Tetragonal Fe3GaIn2 from first principles

This crystal was derived from Fe3GaAl2 (P4/mmm) by replacing Al by In.

Structure relaxed by PBEsol in the program VASP. Also run on that structure: the hybrid HSE06 (our DFT code).

Computing times, on virtual CPUs of a shared AMD EPYC server
Method | k-points | One run
PBEsol (VASP) | 13×13×4 | not given
r2SCAN (our DFT code) | 13×13×4 | 62 s on 1 CPU
HSE06 (our DFT code) | 11×11×3 | 69 s on 8 CPUs
PBEsol+DMFT (w2dynamics) | 14×14×4 | not given
One run is the wall time to compute the 6-atom cell from scratch, at fixed geometry with those k-points, plus any analysis of its bands, orbitals and charges, which differs between methods. DMFT's k-points and times are for primitive cells, which can have fewer atoms, and one run covers its bands and all the iterations of its loop.

The anisotropy is the energy with the spins across an axis, as a mean over such directions, less that with them along it. Here that axis is the crystal's main axis of symmetry. It is the spin-orbit part alone, with no dipolar or shape energy, for a perfectly ordered crystal at 0 K, from the magnetic force theorem on a finer k-mesh than the one listed (in the first method, 21×21×7). In tests on 17 metals, PBEsol gave the measured sign for 16, but came within a factor of two for only 10. HSE06 tends to make a metal's bands too wide and its moments too large, so a GGA is often nearer to measurement. The spins were started parallel, and another order may lie lower.

data_Fe3GaIn2
_symmetry_space_group_name_H-M 'P4/mmm'
_symmetry_Int_Tables_number 123
_cell_length_a 3.084
_cell_length_b 3.084
_cell_length_c 9.089
_cell_angle_alpha 90
_cell_angle_beta 90
_cell_angle_gamma 90
loop_
_atom_site_label
_atom_site_fract_x
_atom_site_fract_y
_atom_site_fract_z
In1 0.5 0.5 0.1794
Fe1 0 0 0
Fe2 0 0 0.3685
Ga1 0.5 0.5 0.5

At 0 K, PBEsol in our DFT code finds no imaginary vibration at the zone centre, though r2SCAN in our DFT code finds it unstable against strain. In PBEsol it is unstable against its elements.

Formation energy (eV/atom): PBEsol gives 0.150
Spin moment per atom (μB): PBEsol gives 0.95, HSE06 gives 1.27
Volume per atom (Å³): PBEsol gives 14.41
Magnetocrystalline anisotropy (positive for an easy axis), in meV/atom: PBEsol gives −0.041

It has no band gap in PBEsol, and the states at the Fermi level are mainly Fe d. It has none in HSE06 either. LDA in our DFT code disagrees on the spin moment per atom, giving 0.60 μB. Dynamical mean-field theory (PBEsol+DMFT in w2dynamics; U = 6.6 eV and J = 0.82 eV on Fe d) describes the paramagnet at 600 K. Such results depend on U and J. The paramagnet is a metal whose quasiparticles are damped, so its mass enhancement is rough. It has a mass enhancement of 3.2 and unscreened d moments of up to 1.6 μB.